Al3InSb2As2 (Pmm2)

This crystal was modelled from Al3BP2As2 (Pmm2; itself made from AlAs by substitution) by replacing P by Sb, then replacing B by In.

PBEsol: plane-wave DFT (VASP), gave the structure
HSE06: hybrid DFT (VASP), at the PBEsol geometry
SevenNet-l3i5: machine-learned potential, relaxed for itself

Computing times, on virtual CPUs of a shared server
Method | k-points | One run
PBEsol (VASP) | 6×6×2 | not given
SCAN (GPAW) | 6×6×2 | 4.7 min on 6 CPUs
HSE06 (VASP) | 3×3×1 | not given
SevenNet-l3i5 | n/a | under 1 s on 1 CPU
One run is the wall time to compute the 8-atom cell from scratch, at fixed geometry with those k-points, plus any analysis of its bands, orbitals and charges, which differs between methods.

The hardness isn't simulated, but is estimated as 0.151 times the shear modulus, by Teter's empirical rule. In tests on known covalent crystals, that was typically within 20% of the measured hardness, and at times 50% off. It leaves out the hardening of real samples by alloying, dopants and other defects.

The crystal is orthorhombic (Pmm2). Its primitive cell in extended XYZ format, in Å:
8
Lattice="4.2464 0 0 0 4.2666 0 0 0 12.0267" pbc="T T T"
In 0 0 5.903
Al 0 0 11.912
Al 2.123 2.133 3.026
Al 2.123 2.133 9.223
Sb 2.123 0 1.461
Sb 2.123 0 7.673
As 0 2.133 4.35
As 0 2.133 10.571

Al has 2 As at 2.50 to 2.52 and 2 Sb at 2.64 to 2.65 Å; In has 2 As at 2.64 and 2 Sb at 2.76 Å.

At 0 K, PBEsol finds no imaginary vibration at the zone centre.

Property | Method and value
Band gap (eV) | PBEsol gives 0.37, HSE06 gives 1.15
Formation energy (eV/atom) | PBEsol gives −0.198, SevenNet-l3i5 gives −0.263
Volume per atom (Å³) | PBEsol gives 27.24, SevenNet-l3i5 gives 28.53
Bulk modulus (GPa) | PBEsol gives 58, SevenNet-l3i5 gives 53
Vickers hardness estimate (GPa) | PBEsol gives 4.6, SevenNet-l3i5 gives 3.1
Harmonic-mean electron mass (m_e) | PBEsol gives 0.074

In PBEsol the gap is direct; the valence edge is mainly Sb p and As p.